Relaxed structures: Mn2Pd4InSn

In Mn2Pd4InSn, the spins of the Mn atoms were started parallel, alternating in sign from one plane of Mn to the next, or absent. Indices refer to the conventional cell of the ordered crystal (R-3m). On the cubic axes of the simpler crystal in which In and Sn aren't told apart, (0001) is of the type {111} and (10-10) is of the type {211}. The atoms, the lattice and the sizes of the moments relaxed in each state.

Mn2Pd4InSn (R-3m), spins ferromagnetic, relaxed in PBEsol (VASP):
{"group": "R-3m", "cell": {"a": 4.466, "c": 21.869}, "sites": [["In", "3a", 0, 0, 0], ["Mn", "6c", 0, 0, 0.2513], ["Pd", "6c", 0, 0, 0.1259], ["Pd", "6c", 0, 0, 0.3758], ["Sn", "3b", 0, 0, 0.5]]}

Mn2Pd4InSn (R-3m), spins ferromagnetic, relaxed in BEEF-vdW (VASP):
{"group": "R-3m", "cell": {"a": 4.58, "c": 22.426}, "sites": [["In", "3a", 0, 0, 0], ["Mn", "6c", 0, 0, 0.2511], ["Pd", "6c", 0, 0, 0.126], ["Pd", "6c", 0, 0, 0.3758], ["Sn", "3b", 0, 0, 0.5]]}

Mn2Pd4InSn (R-3m), spins alternating (0001) planes, relaxed in PBEsol (VASP):
{"group": "R-3m", "cell": {"a": 4.477, "c": 21.808}, "sites": [["In", "3a", 0, 0, 0], ["Mn", "6c", 0, 0, 0.2511], ["Pd", "6c", 0, 0, 0.1263], ["Pd", "6c", 0, 0, 0.3754], ["Sn", "3b", 0, 0, 0.5]]}

Mn2Pd4InSn (R-3m), spins alternating (0001) planes, relaxed in BEEF-vdW (VASP):
{"group": "R-3m", "cell": {"a": 4.592, "c": 22.354}, "sites": [["In", "3a", 0, 0, 0], ["Mn", "6c", 0, 0, 0.2508], ["Pd", "6c", 0, 0, 0.1263], ["Pd", "6c", 0, 0, 0.3754], ["Sn", "3b", 0, 0, 0.5]]}

Mn2Pd4InSn (started in R-3m), spins alternating (10-10) planes, relaxed in PBEsol (VASP):
{"group": "C2/m", "cell": {"a": 7.622, "b": 4.539, "c": 7.617, "beta": 106.8}, "sites": [["In", "2a", 0, 0, 0], ["Mn", "4i", 0.2479, 0.5, 0.2466], ["Pd", "4i", 0.1249, 0.5, 0.8729], ["Pd", "4i", 0.1252, 0, 0.3777], ["Sn", "2d", 0, 0.5, 0.5]]}

Mn2Pd4InSn (started in R-3m), spins alternating (10-10) planes, relaxed in BEEF-vdW (VASP):
{"group": "C2/m", "cell": {"a": 7.87, "b": 4.625, "c": 7.869, "beta": 107.98}, "sites": [["In", "2a", 0, 0, 0], ["Mn", "4i", 0.2482, 0.5, 0.2475], ["Pd", "4i", 0.125, 0.5, 0.8732], ["Pd", "4i", 0.1251, 0, 0.3775], ["Sn", "2d", 0, 0.5, 0.5]]}

Mn2Pd4InSn (R-3m), no spin, relaxed in PBEsol (VASP):
{"group": "R-3m", "cell": {"a": 4.388, "c": 21.667}, "sites": [["In", "3a", 0, 0, 0], ["Mn", "6c", 0, 0, 0.2557], ["Pd", "6c", 0, 0, 0.1284], ["Pd", "6c", 0, 0, 0.3792], ["Sn", "3b", 0, 0, 0.5]]}

Mn2Pd4InSn (R-3m), no spin, relaxed in BEEF-vdW (VASP):
{"group": "R-3m", "cell": {"a": 4.483, "c": 22.081}, "sites": [["In", "3a", 0, 0, 0], ["Mn", "6c", 0, 0, 0.2544], ["Pd", "6c", 0, 0, 0.1278], ["Pd", "6c", 0, 0, 0.3785], ["Sn", "3b", 0, 0, 0.5]]}
